Relaxed structures: Sc4InN5

In Sc4InN5, a fraction x of the Sc atoms was replaced by Ga. Every composition used one cell of 10 atoms with 4 of these sites, and the atoms and the lattice relaxed.

Sc4InN5 (Immm), relaxed in HSE06 (our DFT code):
{"group": "Immm", "cell": {"a": 3.202, "b": 4.522, "c": 15.95}, "sites": [["In", "2a", 0, 0, 0], ["N", "2d", 0, 0.5, 0], ["N", "4j", 0, 0.5, 0.199], ["N", "4j", 0, 0.5, 0.395], ["Sc", "4i", 0, 0, 0.2003], ["Sc", "4i", 0, 0, 0.3992]]}

Sc4InN5 (Immm), relaxed in vdW-DF2 (VASP):
{"group": "Immm", "cell": {"a": 3.28, "b": 4.625, "c": 16.347}, "sites": [["In", "2a", 0, 0, 0], ["N", "2d", 0, 0.5, 0], ["N", "4j", 0, 0.5, 0.1988], ["N", "4j", 0, 0.5, 0.3932], ["Sc", "4i", 0, 0, 0.2006], ["Sc", "4i", 0, 0, 0.3985]]}

Sc4InN5 (Immm), relaxed in r2SCAN+D3(BJ) (our DFT code):
{"group": "Immm", "cell": {"a": 3.199, "b": 4.515, "c": 15.926}, "sites": [["In", "2a", 0, 0, 0], ["N", "2d", 0, 0.5, 0], ["N", "4j", 0, 0.5, 0.199], ["N", "4j", 0, 0.5, 0.3949], ["Sc", "4i", 0, 0, 0.2004], ["Sc", "4i", 0, 0, 0.3992]]}

Sc4InN5 (Immm), relaxed in PBE0 (our DFT code):
{"group": "Immm", "cell": {"a": 3.202, "b": 4.522, "c": 15.948}, "sites": [["In", "2a", 0, 0, 0], ["N", "2d", 0, 0.5, 0], ["N", "4j", 0, 0.5, 0.199], ["N", "4j", 0, 0.5, 0.395], ["Sc", "4i", 0, 0, 0.2003], ["Sc", "4i", 0, 0, 0.3992]]}

Sc3GaInN5 (Imm2), relaxed in vdW-DF2 (VASP):
{"group": "Imm2", "cell": {"a": 3.245, "b": 4.639, "c": 16.173}, "sites": [["Ga", "2a", 0, 0, 0.2017], ["In", "2a", 0, 0, 0.9993], ["N", "2b", 0, 0.5, 0.1992], ["N", "2b", 0, 0.5, 0.3931], ["N", "2b", 0, 0.5, 0.6104], ["N", "2b", 0, 0.5, 0.7998], ["N", "2b", 0, 0.5, 0], ["Sc", "2a", 0, 0, 0.3971], ["Sc", "2a", 0, 0, 0.6029], ["Sc", "2a", 0, 0, 0.7964]]}

Sc2Ga2InN5 (Immm), unstable to distortion according to a learned potential, relaxed in HSE06 (our DFT code):
{"group": "Immm", "cell": {"a": 3.132, "b": 4.469, "c": 15.501}, "sites": [["Ga", "4i", 0, 0, 0.3975], ["In", "2a", 0, 0, 0], ["N", "2d", 0, 0.5, 0], ["N", "4j", 0, 0.5, 0.1959], ["N", "4j", 0, 0.5, 0.3962], ["Sc", "4i", 0, 0, 0.1985]]}

Sc2Ga2InN5 (Immm), unstable to distortion according to a learned potential, relaxed in vdW-DF2 (VASP):
{"group": "Immm", "cell": {"a": 3.237, "b": 4.609, "c": 16.014}, "sites": [["Ga", "4i", 0, 0, 0.3957], ["In", "2a", 0, 0, 0], ["N", "2d", 0, 0.5, 0], ["N", "4j", 0, 0.5, 0.1981], ["N", "4j", 0, 0.5, 0.3949], ["Sc", "4i", 0, 0, 0.1985]]}

Sc2Ga2InN5 (Immm), unstable to distortion according to a learned potential, relaxed in r2SCAN+D3(BJ) (our DFT code):
{"group": "Immm", "cell": {"a": 3.13, "b": 4.464, "c": 15.481}, "sites": [["Ga", "4i", 0, 0, 0.3973], ["In", "2a", 0, 0, 0], ["N", "2d", 0, 0.5, 0], ["N", "4j", 0, 0.5, 0.1958], ["N", "4j", 0, 0.5, 0.3961], ["Sc", "4i", 0, 0, 0.1986]]}

Sc2Ga2InN5 (Immm), unstable to distortion according to a learned potential, relaxed in PBE0 (our DFT code):
{"group": "Immm", "cell": {"a": 3.131, "b": 4.469, "c": 15.496}, "sites": [["Ga", "4i", 0, 0, 0.3975], ["In", "2a", 0, 0, 0], ["N", "2d", 0, 0.5, 0], ["N", "4j", 0, 0.5, 0.1958], ["N", "4j", 0, 0.5, 0.3962], ["Sc", "4i", 0, 0, 0.1985]]}

ScGa3InN5 (Imm2), unstable to distortion according to a learned potential, relaxed in PBEsol (our DFT code):
{"group": "Imm2", "cell": {"a": 3.083, "b": 4.422, "c": 15.368}, "sites": [["Ga", "2a", 0, 0, 0.2008], ["Ga", "2a", 0, 0, 0.3975], ["Ga", "2a", 0, 0, 0.6041], ["In", "2a", 0, 0, 0.0007], ["N", "2b", 0, 0.5, 0.1937], ["N", "2b", 0, 0.5, 0.3953], ["N", "2b", 0, 0.5, 0.6111], ["N", "2b", 0, 0.5, 0.801], ["N", "2b", 0, 0.5, 0.9987], ["Sc", "2a", 0, 0, 0.7972]]}

ScGa3InN5 (Imm2), unstable to distortion according to a learned potential, relaxed in r2SCAN (our DFT code):
{"group": "Imm2", "cell": {"a": 3.086, "b": 4.428, "c": 15.401}, "sites": [["Ga", "2a", 0, 0, 0.2002], ["Ga", "2a", 0, 0, 0.3976], ["Ga", "2a", 0, 0, 0.6041], ["In", "2a", 0, 0, 0.001], ["N", "2b", 0, 0.5, 0.1932], ["N", "2b", 0, 0.5, 0.3959], ["N", "2b", 0, 0.5, 0.611], ["N", "2b", 0, 0.5, 0.801], ["N", "2b", 0, 0.5, 0.9987], ["Sc", "2a", 0, 0, 0.7974]]}

ScGa3InN5 (Imm2), unstable to distortion according to a learned potential, relaxed in vdW-DF2 (VASP):
{"group": "Imm2", "cell": {"a": 3.191, "b": 4.58, "c": 15.925}, "sites": [["Ga", "2a", 0, 0, 0.2001], ["Ga", "2a", 0, 0, 0.3972], ["Ga", "2a", 0, 0, 0.6058], ["In", "2a", 0, 0, 0.9998], ["N", "2b", 0, 0.5, 0.1948], ["N", "2b", 0, 0.5, 0.3943], ["N", "2b", 0, 0.5, 0.6109], ["N", "2b", 0, 0.5, 0.8007], ["N", "2b", 0, 0.5, 0.9981], ["Sc", "2a", 0, 0, 0.7982]]}

Ga4InN5 (Immm), unstable to distortion according to a learned potential, relaxed in HSE06 (our DFT code):
{"group": "Immm", "cell": {"a": 3.029, "b": 4.332, "c": 15.239}, "sites": [["Ga", "4i", 0, 0, 0.202], ["Ga", "4i", 0, 0, 0.3951], ["In", "2a", 0, 0, 0], ["N", "2d", 0, 0.5, 0], ["N", "4j", 0, 0.5, 0.1993], ["N", "4j", 0, 0.5, 0.3897]]}

Ga4InN5 (Immm), unstable to distortion according to a learned potential, relaxed in r2SCAN (our DFT code):
{"group": "Immm", "cell": {"a": 3.036, "b": 4.343, "c": 15.277}, "sites": [["Ga", "4i", 0, 0, 0.202], ["Ga", "4i", 0, 0, 0.395], ["In", "2a", 0, 0, 0], ["N", "2d", 0, 0.5, 0], ["N", "4j", 0, 0.5, 0.1993], ["N", "4j", 0, 0.5, 0.3895]]}

Ga4InN5 (Immm), unstable to distortion according to a learned potential, relaxed in vdW-DF2 (VASP):
{"group": "Immm", "cell": {"a": 3.154, "b": 4.502, "c": 15.881}, "sites": [["Ga", "4i", 0, 0, 0.2013], ["Ga", "4i", 0, 0, 0.3945], ["In", "2a", 0, 0, 0], ["N", "2d", 0, 0.5, 0], ["N", "4j", 0, 0.5, 0.1991], ["N", "4j", 0, 0.5, 0.3895]]}

Ga4InN5 (Immm), unstable to distortion according to a learned potential, relaxed in r2SCAN+D3(BJ) (our DFT code):
{"group": "Immm", "cell": {"a": 3.026, "b": 4.327, "c": 15.225}, "sites": [["Ga", "4i", 0, 0, 0.2021], ["Ga", "4i", 0, 0, 0.3951], ["In", "2a", 0, 0, 0], ["N", "2d", 0, 0.5, 0], ["N", "4j", 0, 0.5, 0.1993], ["N", "4j", 0, 0.5, 0.3895]]}

Ga4InN5 (Immm), unstable to distortion according to a learned potential, relaxed in PBE0 (our DFT code):
{"group": "Immm", "cell": {"a": 3.028, "b": 4.331, "c": 15.234}, "sites": [["Ga", "4i", 0, 0, 0.202], ["Ga", "4i", 0, 0, 0.3951], ["In", "2a", 0, 0, 0], ["N", "2d", 0, 0.5, 0], ["N", "4j", 0, 0.5, 0.1993], ["N", "4j", 0, 0.5, 0.3897]]}
